Relaxed structures: IrRh2CoAl4

In IrRh2CoAl4, every Ir atom was replaced by Ru or Ag. Each began in the structure of IrRh2CoAl4, and the atoms and the lattice relaxed within its symmetry.

IrRh2CoAl4 (R-3m), relaxed in PBEsol (VASP):
{"group": "R-3m", "cell": {"a": 4.166, "c": 20.418}, "sites": [["Al", "6c", 0, 0, 0.1224], ["Al", "6c", 0, 0, 0.3729], ["Co", "3a", 0, 0, 0], ["Ir", "3b", 0, 0, 0.5], ["Rh", "6c", 0, 0, 0.2508]]}

IrRh2CoAl4 (R-3m), relaxed in GAM (VASP):
{"group": "R-3m", "cell": {"a": 4.2, "c": 20.566}, "sites": [["Al", "6c", 0, 0, 0.1226], ["Al", "6c", 0, 0, 0.373], ["Co", "3a", 0, 0, 0], ["Ir", "3b", 0, 0, 0.5], ["Rh", "6c", 0, 0, 0.2501]]}

RuRh2CoAl4 (R-3m), relaxed in GAM (VASP):
{"group": "R-3m", "cell": {"a": 4.192, "c": 20.528}, "sites": [["Al", "6c", 0, 0, 0.1239], ["Al", "6c", 0, 0, 0.3743], ["Co", "3a", 0, 0, 0], ["Rh", "6c", 0, 0, 0.2515], ["Ru", "3b", 0, 0, 0.5]]}

AgRh2CoAl4 (R-3m), relaxed in GAM (VASP):
{"group": "R-3m", "cell": {"a": 4.266, "c": 21.053}, "sites": [["Ag", "3b", 0, 0, 0.5], ["Al", "6c", 0, 0, 0.1183], ["Al", "6c", 0, 0, 0.3702], ["Co", "3a", 0, 0, 0], ["Rh", "6c", 0, 0, 0.2507]]}
